Relaxed structures: SrTaNb2O6

In SrTaNb2O6, every Sr atom was replaced by Ca or Pb. Each began in the structure of SrTaNb2O6, and the atoms and the lattice relaxed within its symmetry.

PbTaNb2O6 (Amm2), unstable to distortion according to a learned potential, relaxed in LDA (VASP):
{"group": "Amm2", "cell": {"a": 2.846, "b": 11.936, "c": 7.317}, "sites": [["Nb", "4e", 0.5, 0.2401, 0.7357], ["O", "4d", 0, 0.1087, 0.6595], ["O", "4e", 0.5, 0.1066, 0.3224], ["O", "4e", 0.5, 0.1937, 0.988], ["Pb", "2a", 0, 0, 0.065], ["Ta", "2b", 0.5, 0, 0.5237]]}

CaTaNb2O6 (Amm2), held on the lattice of SrTaNb2O6, relaxed in LDA (VASP):
{"group": "Amm2", "cell": {"a": 2.896, "b": 11.637, "c": 7.294}, "sites": [["Ca", "2a", 0, 0, 0.1287], ["Nb", "4e", 0.5, 0.2375, 0.7311], ["O", "4d", 0, 0.11, 0.646], ["O", "4e", 0.5, 0.1048, 0.3134], ["O", "4e", 0.5, 0.1815, 0.9822], ["Ta", "2b", 0.5, 0, 0.526]]}
